Monoclinic MoAu3Ni from first principles

MoAu3Ni was modelled from MoPt3Ni (C2/c) by replacing Pt by Au.

Method
VASP relaxed the cell in r2SCAN, with PBE PAW potentials (Ni, Mo_sv, Au), a 450 eV cutoff, Gaussian smearing of 0.1 eV. That geometry also served for optPBE-vdW (VASP). A copy was also relaxed with PBEsol (VASP) and the machine-learned potential PET-OMat-S.

Computing times, on virtual CPUs of a shared Intel Xeon server
Method | k-points | One run
r2SCAN (VASP) | 7×7×7 | not given
r2SCAN (GPAW) | 7×7×7 | 9.7 min on 8 CPUs
PBEsol (VASP) | 7×7×7 | not given
optPBE-vdW (VASP) | 7×7×7 | not given
PET-OMat-S | n/a | under 1 s on 1 CPU
One run is the wall time to compute the 10-atom cell from scratch, at fixed geometry with those k-points, plus any analysis of its bands, orbitals and charges, which differs between methods.

The properties listed below are for a state with no moment on Ni. optPBE-vdW is a nonlocal van der Waals functional whose exchange was fitted to molecular dimers. The density of states is a broadened average over interpolated bands, and can be 20% or more from the value at the Fermi level itself.

Structure
data_MoAu3Ni
_symmetry_space_group_name_H-M 'C2/c'
_symmetry_Int_Tables_number 15
_cell_length_a 4.867
_cell_length_b 13.841
_cell_length_c 4.864
_cell_angle_alpha 90
_cell_angle_beta 106.04
_cell_angle_gamma 90
loop_
_atom_site_label
_atom_site_fract_x
_atom_site_fract_y
_atom_site_fract_z
Ni1 0 0.6611 0.25
Mo1 0 0.1564 0.75
Au1 0 0.4468 0.25
Au2 0 0.2492 0.25
Au3 0 0.0515 0.25

Properties
Property | Method and value
Formation energy (eV/atom) | r2SCAN gives 0.264, PBEsol gives 0.203, PET-OMat-S gives 0.217
Volume per atom (Å³) | r2SCAN gives 15.74, PBEsol gives 15.34, PET-OMat-S gives 16.06
Density of states at E_F (states/eV per atom) | r2SCAN gives 0.80, PBEsol gives 0.85, optPBE-vdW gives 0.87

It has no band gap in r2SCAN, and the states at the Fermi level are mainly Mo d and Ni d.

Stability
At 0 K, PET-OMat-S finds it unstable, with imaginary vibration at the zone centre (down to 34i cm⁻¹). In r2SCAN it is unstable against its elements.